Crystal record: TiTa3NbC4 (Cm)

TiTa3NbC4 was derived from TiNb4C4 (I4/m) by replacing 75% of the Nb by Ta in an ordered pattern.

We optimised the atoms and lattice with plane-wave r2SCAN in our DFT code, keeping the symmetry. We then ran the hybrid HSE06 (our DFT code) and the hybrid HISS+SOC (our DFT code) on the result. For comparison we relaxed it with the machine-learned potential PET-OMat-S.

Computing times, on virtual CPUs of a shared AMD EPYC server
Method | k-points | One run
r2SCAN (our DFT code) | 8×8×8 | 2.5 min on 1 CPU
r2SCAN (GPAW) | 8×8×8 | not given
OFR2 (VASP) | 8×8×8 | not given
HSE06 (our DFT code) | 8×8×8 | 73 s on 8 CPUs
HISS+SOC (our DFT code) | 8×8×8 | 7.6 min on 16 CPUs
PET-OMat-S | n/a | under 1 s on 1 CPU
One run is the wall time to compute the 9-atom cell from scratch, at fixed geometry with those k-points, plus any analysis of its bands, orbitals and charges, which differs between methods.

The formation energy's elemental references include diamond-cubic C. HSE06 tends to make a metal's bands too wide and its moments too large, so a GGA is often nearer to measurement. HISS+SOC tends to make a metal's bands too wide and its moments too large, so a GGA is often nearer to measurement. HISS is a doubly range-separated hybrid on PBE, with exact exchange only at middle range. The density of states is a broadened average over interpolated bands, and can be 20% or more from the value at the Fermi level itself.

The crystal is monoclinic (Cm). Its primitive cell in extended XYZ format, in Å:
9
Lattice="-4.9458 -2.2303 0.0061 4.9458 -2.2303 -0.0061 -0.0061 2.2303 4.9477" pbc="T T T"
C 2.993 0 3.944
C -3.001 -2.23 0.988
C -0.98 0 1.961
C 0.977 -2.23 3.008
Ti 4.941 -2.23 -0.003
Ta 0.987 0 2.833
Ta -0.989 -2.23 2.104
Ta -2.114 0 3.968
Nb 2.108 -2.23 0.982

Formation energy (eV/atom): r2SCAN gives −0.812, PET-OMat-S gives −0.709
Volume per atom (Å³): r2SCAN gives 12.13, PET-OMat-S gives 12.27
Bulk modulus (GPa): PET-OMat-S gives 244
Density of states within 0.4 eV of E_F (states/eV per atom): r2SCAN gives 0.39, HSE06 gives 0.31, HISS+SOC gives 0.26

It has no band gap in r2SCAN, and the states at the Fermi level are mainly Ta d and Ti d. It has none in HSE06 or HISS+SOC either.

At 0 K, PET-OMat-S finds no imaginary vibration in a supercell of 72 atoms.